Relaxed structures: CSi3

Films of CSi3 with (11-20) faces were cut to different thicknesses. Each has the bulk's composition, and bare surfaces. The in-plane lattice was held at the bulk's, and all atoms relaxed.

The (11-20) surface of CSi3 (R3m), 5.0 Å film, relaxed in PBEsol (GPAW):
12
Lattice="6.3168 0.036 0 -1.754 5.4384 0 0 0 16.3297" pbc="T T F"
Si 3.402 4.367 5.919
Si 2.962 2.149 6.633
C 1.362 1.303 6.708
Si -0.799 4.949 6.927
Si 4.498 1.138 8.165
Si 0.397 2.005 8.165
C 0.336 3.94 8.165
Si 2.235 4.279 8.165
Si -0.799 4.949 9.403
C 1.362 1.303 9.622
Si 2.962 2.149 9.697
Si 3.402 4.367 10.411

The (11-20) surface of CSi3 (R3m), 6.7 Å film, relaxed in PBEsol (GPAW):
16
Lattice="6.3168 0.036 0 -1.754 5.4384 0 0 0 17.9946" pbc="T T F"
Si 3.391 4.35 5.771
Si 2.957 2.197 6.642
C 1.35 1.309 6.809
Si -0.829 4.973 6.955
Si 2.218 4.425 7.921
C 0.33 4.017 8.121
Si 4.432 1.266 8.179
Si 0.367 2.062 8.191
Si 3.554 3.985 9.815
Si -0.51 4.781 9.803
C 1.207 1.298 9.874
Si 3.095 1.706 10.074
Si 0.048 2.254 11.039
C 0.473 4.028 11.186
Si 2.08 4.916 11.352
Si 4.268 1.631 12.224

The (11-20) surface of CSi3 (R3m), 8.3 Å film, relaxed in PBEsol (GPAW):
20
Lattice="6.3168 0.036 0 -1.754 5.4384 0 0 0 19.6595" pbc="T T F"
Si 3.384 4.473 5.829
Si 2.9 2.268 6.583
C 1.342 1.332 6.781
Si -0.852 5.007 7.006
Si 4.46 1.24 7.979
Si 2.182 4.409 7.985
Si 0.375 2.04 8.203
C 0.302 4.002 8.217
C 1.221 1.339 9.83
Si 3.098 1.777 9.83
Si 3.54 4.048 9.83
Si -0.505 4.79 9.83
C 0.302 4.002 11.442
Si 0.375 2.04 11.456
Si 4.46 1.24 11.68
Si 2.182 4.409 11.675
Si -0.852 5.007 12.653
C 1.342 1.332 12.878
Si 2.9 2.268 13.076
Si 3.384 4.473 13.83

The (11-20) surface of CSi3 (R3m), 10.0 Å film, relaxed in PBEsol (GPAW):
24
Lattice="6.3168 0.036 0 -1.754 5.4384 0 0 0 21.3243" pbc="T T F"
Si 3.382 4.391 5.705
Si 2.895 2.251 6.591
C 1.336 1.321 6.849
Si -0.901 4.993 7.02
Si 2.164 4.478 7.834
Si 4.432 1.304 8.045
Si 0.362 2.064 8.246
C 0.306 4.025 8.199
Si 3.538 4.099 9.652
Si -0.491 4.797 9.83
C 1.215 1.346 9.895
Si 3.085 1.829 9.853
C 0.338 4.065 11.429
Si 0.387 2.078 11.494
Si 2.208 4.548 11.471
Si 4.415 1.38 11.673
C 1.183 1.306 13.126
Si -0.515 4.783 13.078
Si 3.555 4.023 13.279
Si 3.041 1.759 13.491
Si -0.024 2.274 14.304
C 0.459 4.04 14.476
Si 2.018 4.97 14.734
Si 4.259 1.672 15.619
